Relaxed structures: SrAl4

Films of SrAl4 with (100) faces were cut to different thicknesses. Each has the bulk's composition, and bare surfaces. The in-plane lattice was held at the bulk's, and all atoms relaxed.

The (100) surface of SrAl4 (I4/mmm), 4.4 Å film, relaxed in PBEsol (GPAW):
10
Lattice="11.2011 0 0 0 4.4173 0 0 0 15.2087" pbc="T T F"
Al 1.322 2.209 6.381
Al 9.879 2.209 6.381
Sr 5.601 2.209 6.466
Al 2.87 0 6.586
Al 8.331 0 6.586
Al 2.73 2.209 8.623
Al 8.471 2.209 8.623
Sr 0 0 8.742
Al 4.279 0 8.827
Al 6.922 0 8.827

The (100) surface of SrAl4 (I4/mmm), 6.6 Å film, relaxed in PBEsol (GPAW):
15
Lattice="11.2011 0 0 0 4.4173 0 0 0 17.4173" pbc="T T F"
Al 1.325 2.209 6.348
Al 9.877 2.209 6.348
Al 2.773 0 6.547
Al 8.428 0 6.547
Sr 5.601 2.209 6.503
Sr 0 0 8.709
Al 4.295 0 8.709
Al 6.907 0 8.709
Al 2.662 2.209 8.709
Al 8.539 2.209 8.709
Al 2.773 0 10.871
Al 8.428 0 10.871
Sr 5.601 2.209 10.914
Al 1.325 2.209 11.069
Al 9.877 2.209 11.069

The (100) surface of SrAl4 (I4/mmm), 8.8 Å film, relaxed in PBEsol (GPAW):
20
Lattice="11.2011 0 0 0 4.4173 0 0 0 19.626" pbc="T T F"
Al 1.332 2.209 6.322
Al 9.869 2.209 6.322
Sr 5.601 2.209 6.509
Al 2.769 0 6.556
Al 8.432 0 6.556
Al 2.738 2.209 8.645
Al 8.463 2.209 8.645
Sr 0 0 8.686
Al 4.296 0 8.714
Al 6.906 0 8.714
Al 1.305 2.209 10.912
Sr 5.601 2.209 10.94
Al 9.896 2.209 10.912
Al 2.863 0 10.981
Al 8.338 0 10.981
Sr 0 0 13.117
Al 2.832 2.209 13.07
Al 8.37 2.209 13.07
Al 4.269 0 13.304
Al 6.933 0 13.304
